Relaxed structures: Ni3AgAl4

In Ni3AgAl4, a fraction x of the Ag atoms was replaced by Cu. Every composition used one cell of 16 atoms with 2 of these sites, and the atoms and the lattice relaxed.

Ni3AgAl4 (Cmmm), relaxed in PBEsol (VASP):
{"group": "Cmmm", "cell": {"a": 5.988, "b": 11.813, "c": 2.877}, "sites": [["Ag", "2b", 0, 0.5, 0], ["Al", "8q", 0.2264, 0.1334, 0.5], ["Ni", "2a", 0, 0, 0], ["Ni", "4i", 0, 0.2614, 0]]}

Ni3CuAl4 (Cmmm), relaxed in PBEsol (VASP):
{"group": "Cmmm", "cell": {"a": 5.797, "b": 11.467, "c": 2.887}, "sites": [["Al", "8q", 0.2426, 0.1276, 0.5], ["Cu", "2b", 0, 0.5, 0], ["Ni", "2a", 0, 0, 0], ["Ni", "4i", 0, 0.2535, 0]]}
